Computed properties of Ru2PtRh (R-3m)

Ru2PtRh was built from Ru2IrRh (R-3m; itself made from Ir by substitution) by replacing Ir by Pt.

The geometry is from PBE (VASP, 500 eV cutoff) under symmetry constraints. Values from the machine-learned potential PET-OMat-S follow a separate relaxation.

Computing times, on virtual CPUs of a shared server
Method | k-points | One run
PBE (VASP) | 15×15×15 | 4.1 min on 2 CPUs
r2SCAN (VASP) | 15×15×15 | 1.9 min on 4 CPUs
PET-OMat-S | n/a | under 1 s on 1 CPU
One run is the wall time to compute the 4-atom cell from scratch, at fixed geometry with those k-points, plus any analysis of its bands, orbitals and charges, which differs between methods.

The plasma energy is the unscreened one, from the bands' slopes on the Fermi surface, which was sampled on a fine grid of its own, and not on the k-mesh. It is not the plasmon's energy, which is shifted by transitions between bands. Among metals that have been measured, Drude fits to optical data mostly come within 10% of such values for simple and noble metals. They are up to about 40% lower for transition metals and their compounds, and lower still for strongly correlated ones. The mean over directions is a root mean square. Spin-orbit coupling can matter with Pt: in tests on metals with 5d elements, it lowered the plasma energy by 5% typically and 17% at most. The product ρλ of resistivity and mean free path follows from the Fermi surface alone, which was sampled on a fine grid of its own, and not on the k-mesh. It assumes one mean free path λ for all electrons, and gives neither ρ nor λ by itself. The smaller it is, the less resistivity a thin film's or wire's surfaces add. As a guide to real films it is rough: among metals that have been measured, fits to resistivity against thickness match it for some, and are larger for most, at times tenfold. The mean over directions is a harmonic one. Spin-orbit coupling can matter with Pt: in tests on W and Pt, it raised ρλ by 10 to 25%.

The crystal is trigonal, R-3m (No. 166, hexagonal axes), with a = 2.719 Å, c = 26.801 Å. Its sites are Ru 6c (0, 0, 0.2519); Rh 3a (0, 0, 0); Pt 3b (0, 0, 1/2).

Method | Formation energy (eV/atom) | Volume per atom (Å³) | Drude plasma energy (mean over directions), in eV | Resistivity times mean free path, ρλ (mean over directions), in 10⁻¹⁶ Ω m²
PBE | 0.069 | 14.29 | 7.50 | 4.68
PET-OMat-S | 0.072 | 14.29 | n/a | n/a

It has no band gap in PBE, and the states at the Fermi level are mainly Ru d and Rh d.

At 0 K, PET-OMat-S finds no imaginary vibration in a supercell of 64 atoms. In PBE it is unstable against its elements.